Relaxed structures: BAs

Biaxial strain was applied to BAs in the (001) plane. Positive strain is tensile. The atoms and the rest of the lattice relaxed, so that the only stress is the imposed one.

BAs (F-43m), -0.8% biaxial strain in the (001) plane, relaxed in PBE (Quantum ESPRESSO):
{"group": "I-4m2", "cell": {"a": 3.381, "c": 4.838}, "sites": [["As", "2a", 0, 0, 0], ["B", "2d", 0, 0.5, 0.75]]}

BAs (F-43m), -1.6% biaxial strain in the (001) plane, relaxed in PBE (Quantum ESPRESSO):
{"group": "I-4m2", "cell": {"a": 3.353, "c": 4.857}, "sites": [["As", "2a", 0, 0, 0], ["B", "2d", 0, 0.5, 0.75]]}

BAs (F-43m), -2.4% biaxial strain in the (001) plane, relaxed in PBE (Quantum ESPRESSO):
{"group": "I-4m2", "cell": {"a": 3.326, "c": 4.876}, "sites": [["As", "2a", 0, 0, 0], ["B", "2d", 0, 0.5, 0.75]]}

BAs (F-43m), -2.4% biaxial strain in the (001) plane, other dimensions held, relaxed in PBE (Quantum ESPRESSO):
{"group": "I-4m2", "cell": {"a": 3.326, "c": 4.82}, "sites": [["As", "2a", 0, 0, 0], ["B", "2d", 0, 0.5, 0.75]]}
